Relaxed structures: ZrTa2C3

One point defect at a time was put into ZrTa2C3: Zr vacancy; Ta-on-Zr antisite. The perfect cell has 24 atoms. Its lattice was held, and the atoms relaxed.

A neutral Zr vacancy in ZrTa2C3 (P-3m1), 24-atom cell, relaxed in PBEsol (VASP):
{"group": "P-3m1", "cell": {"a": 6.377, "c": 7.828}, "sites": [["C", "1a", 0, 0, 0], ["C", "2d", "1/3", "2/3", 0.6768], ["C", "3e", 0, 0.5, 0], ["C", "6i", 0.169, 0.3381, 0.3159], ["Ta", "2d", "1/3", "2/3", 0.1566], ["Ta", "6i", 0.1633, 0.3265, 0.8298], ["Zr", "3f", 0, 0.5, 0.5]]}

A neutral Ta-on-Zr antisite in ZrTa2C3 (P-3m1), 24-atom cell, relaxed in PBEsol (VASP):
{"group": "P-3m1", "cell": {"a": 6.377, "c": 7.828}, "sites": [["C", "1a", 0, 0, 0], ["C", "2d", "1/3", "2/3", 0.6782], ["C", "3e", 0, 0.5, 0], ["C", "6i", 0.1636, 0.3271, 0.3258], ["Ta", "1b", 0, 0, 0.5], ["Ta", "2d", "1/3", "2/3", 0.1651], ["Ta", "6i", 0.1663, 0.3326, 0.8375], ["Zr", "3f", 0, 0.5, 0.5]]}
